Relaxed structures: TiNiSi4

In TiNiSi4, every Ni atom was replaced by Pd or Pt. Each began in the structure of TiNiSi4, and the atoms and the lattice relaxed within its symmetry.

TiPdSi4 (Amm2), held on the lattice of TiNiSi4, relaxed in PBEsol (VASP):
{"group": "Amm2", "cell": {"a": 3.591, "b": 3.518, "c": 12.417}, "sites": [["Pd", "2a", 0, 0, 0.8954], ["Si", "2a", 0, 0, 0.2472], ["Si", "2a", 0, 0, 0.5708], ["Si", "2b", 0.5, 0, 0.4343], ["Si", "2b", 0.5, 0, 0.7519], ["Ti", "2b", 0.5, 0, 0.1005]]}
